Computed properties of Au2ZnGeS3Te (Cm)

This crystal was modelled from Ag2ZnSnS3Te (Cm) by replacing Sn by Ge, then replacing Ag by Au.

Method
Structure relaxed by r2SCAN in a DFT program. Relaxed separately: the hybrid HSE06 and PBEsol.

Computing times, on virtual CPUs of a shared AMD EPYC server
Method | k-points | One run
r2SCAN | 8×8×6 | 3.5 min on 1 CPU
PBEsol | 8×8×6 | 2 min on 1 CPU
r2SCAN+SOC | 8×8×6 | 1.8 min on 4 CPUs
HSE06 | 8×8×6 | 98 s on 12 CPUs
One run is the wall time to compute the 8-atom cell from scratch, at fixed geometry with those k-points, plus any analysis of its bands, orbitals and charges, which differs between methods.

A machine-learned potential finds that this structure, once disturbed, distorts and gains at least 12 meV per atom. Spin-orbit coupling is left out of the properties listed below, though the crystal holds Te. The formation energy's elemental references include the S8 molecule. The density of states is a broadened average over interpolated bands, and can be 20% or more from the value at the Fermi level itself.

Structure
The crystal is monoclinic (Cm). Its primitive cell in POSCAR format:
Au2ZnGeS3Te
1.0
4.0101 -3.8354 -0.0053
4.0101 3.8354 -0.0053
-4.0223 0 6.1174
S Zn Au Ge Te
3 1 2 1 1
Direct
0.1791 0.1791 0.3255
0.3628 0.8756 0.7393
0.8756 0.3628 0.7393
0.5436 0.5436 0.5248
0.7525 0.1401 0.0282
0.1401 0.7525 0.0282
0.0453 0.0453 0.531
0.6591 0.6591 0.2525

Properties
Property | Method and value
Band gap (eV) | r2SCAN gives 0.02, HSE06 gives 0.54, PBEsol gives 0.00
Formation energy (eV/atom) | r2SCAN gives −0.246, HSE06 gives −0.245, PBEsol gives −0.178
Volume per atom (Å³) | r2SCAN gives 23.50, HSE06 gives 23.72, PBEsol gives 22.42
Density of states at E_F (states/eV per atom) | PBEsol gives 0.11

The machine-learned potential SevenNet-0 disagrees on the volume per atom, giving 25.50 Å³.

Stability
At 0 K, r2SCAN finds it unstable, with imaginary vibration at the zone centre (down to 32i cm⁻¹).